Crystal record: KLiBi2O6 (R3)

KLiBi2O6 was derived from KLiNb2O6 (R3; itself made from LiTaO3 by substitution) by replacing Nb by Bi.

VASP relaxed the cell in PBEsol, with PBE PAW potentials (Li_sv, O, K_sv, Bi_d), a 520 eV cutoff, Gaussian smearing of 0.02 eV. That geometry also served for the hybrid HSE06@PBE (GPAW). A copy was also relaxed with the machine-learned potential SevenNet-0+D3(BJ).

Computing times, on virtual CPUs of a shared server
Method | k-points | One run
PBEsol (VASP) | 6×6×6 | not given
r2SCAN+rVV10 (VASP) | 6×6×6 | not given
HSE06@PBE (GPAW) | 3×3×3 | 2 min on 4 CPUs
SevenNet-0+D3(BJ) | n/a | under 1 s on 1 CPU
One run is the wall time to compute the 10-atom cell from scratch, at fixed geometry with those k-points, plus any analysis of its bands, orbitals and charges, which differs between methods.

Spin-orbit coupling is left out of the properties listed below, though the crystal holds Bi.

The crystal is trigonal (R3). Its primitive cell in POSCAR format:
KLiBi2O6
1.0
2.8676 1.6556 4.8066
-2.8676 1.6556 4.8066
0 -3.3112 4.8066
Li O K Bi
1 6 1 2
Direct
0.799 0.799 0.799
0.8118 0.6824 0.2053
0.3643 0.7363 0.1275
0.7363 0.1275 0.3643
0.1275 0.3643 0.7363
0.2053 0.8118 0.6824
0.6824 0.2053 0.8118
0.2518 0.2518 0.2518
0.002 0.002 0.002
0.496 0.496 0.496

K has 3 O at 2.51 Å; Li has 6 O at 2.13 to 2.33 Å; Bi has 6 O at 2.09 to 2.16 Å.

Band gap (eV): PBEsol gives 0.31, HSE06@PBE gives 0.93
Formation energy (eV/atom): PBEsol gives −1.187, SevenNet-0+D3(BJ) gives −1.221
Volume per atom (Å³): PBEsol gives 13.69, SevenNet-0+D3(BJ) gives 13.85
Bulk modulus (GPa): SevenNet-0+D3(BJ) gives 85
Harmonic-mean electron mass (m_e): PBEsol gives 0.970

In PBEsol the gap is nearly direct; the valence edge is mainly O p; the conduction edge is mainly O p.

At 0 K, SevenNet-0+D3(BJ) finds no imaginary vibration in a supercell of 80 atoms.